Computed properties of Cs4Cu3Ag (Pmm2)

Cs4Cu3Ag was built from Cs4Au3Ag (Pmm2) by replacing Au by Cu.

The geometry is from r2SCAN (our DFT code, 500 eV cutoff) under symmetry constraints. Values from the hybrid HSE06 (our DFT code), PBEsol (our DFT code) and the machine-learned potential MACE-MPA-0 follow a separate relaxation.

Computing times, on virtual CPUs of a shared AMD EPYC server
Method | k-points | One run
r2SCAN (our DFT code) | 8×8×3 | 3.1 min on 1 CPU
PBEsol (our DFT code) | 8×8×3 | 1.8 min on 1 CPU
SCAN+rVV10 (VASP) | 8×8×3 | not given
r2SCAN+SOC (our DFT code) | 8×8×3 | 2.5 min on 4 CPUs
HISS (our DFT code) | 8×8×3 | 85 s on 12 CPUs
HSE06 (our DFT code) | 8×8×3 | 75 s on 12 CPUs
MACE-MPA-0 | n/a | under 1 s on 1 CPU
One run is the wall time to compute the 8-atom cell from scratch, at fixed geometry with those k-points, plus any analysis of its bands, orbitals and charges, which differs between methods.

Property | r2SCAN | HSE06 | PBEsol | MACE-MPA-0
Formation energy (eV/atom) | 0.284 | 0.258 | 0.320 | 0.266
Volume per atom (Å³) | 39.74 | 43.51 | 37.24 | 42.31
Bulk modulus (GPa) | n/a | n/a | 12 | 12
Shear modulus (GPa) | n/a | n/a | 5 | 5
Debye temperature from elasticity (K) | n/a | n/a | 104 | 111

It has no band gap in r2SCAN. It has none in HISS or HSE06 either. Local-orbital rev-vdW-DF2 in the program CP2K has no result, as it failed a test of convergence.

At 0 K, r2SCAN finds no imaginary vibration at the zone centre. In r2SCAN it is unstable against its elements.

Orthorhombic, Pmm2 (No. 25), with a = 4.777 Å, b = 5.446 Å, c = 12.220 Å
Ag 1a (0, 0, 0.6697)
Cs 1a (0, 0, 0.9916), 1b (0, 1/2, 0.4795), 1c (1/2, 0, 0.2815), 1d (1/2, 1/2, 0.7840)
Cu 1b (0, 1/2, 0.1549), 1c (1/2, 0, 0.5973), 1d (1/2, 1/2, 0.1193)